TiVCo6N2 (Fm-3m)

This crystal was derived from VFe3N (Pm-3m; itself made from Fe3NiN by substitution) by replacing Fe by Co, then replacing 50% of the V by Ti in an ordered pattern.

PBEsol: plane-wave DFT (VASP), gave the structure
MACE-MPA-0: machine-learned potential, relaxed for itself

Computing times, on virtual CPUs of a shared server
Method | k-points | One run
PBEsol (VASP) | 8×8×8 | 5.3 min on 2 CPUs
MACE-MPA-0 | n/a | under 1 s on 1 CPU
One run is the wall time to compute the 10-atom cell from scratch, at fixed geometry with those k-points, plus any analysis of its bands, orbitals and charges, which differs between methods.

The density of states is a broadened average over interpolated bands, and can be 20% or more from the value at the Fermi level itself. The spins were started parallel, and another order may lie lower.

The crystal is cubic (Fm-3m). Its primitive cell in extended XYZ format, in Å:
10
Lattice="-2.6258 -3.7134 2.6258 0 0 -5.2515 2.6258 -3.7134 2.6258" pbc="T T T"
N 0 -1.857 -2.626
N 0 -5.57 2.626
Ti 0 0 0
V 0 -3.713 0
Co -1.313 -1.857 1.313
Co 1.313 -1.857 -1.313
Co -1.313 -1.857 -1.313
Co 1.313 -1.857 1.313
Co 0 -3.713 2.626
Co 0 0 -2.626

Formation energy (eV/atom): PBEsol gives −0.169, MACE-MPA-0 gives −0.106
Spin moment per atom (μB): PBEsol gives 0.71
Volume per atom (Å³): PBEsol gives 10.24, MACE-MPA-0 gives 10.35
Bulk modulus (GPa): MACE-MPA-0 gives 239
Density of states within 0.4 eV of E_F (states/eV per atom): PBEsol gives 1.07

It has no band gap in PBEsol, and the states at the Fermi level are mainly Co d and V d.

At 0 K, MACE-MPA-0 finds no imaginary vibration in a supercell of 80 atoms.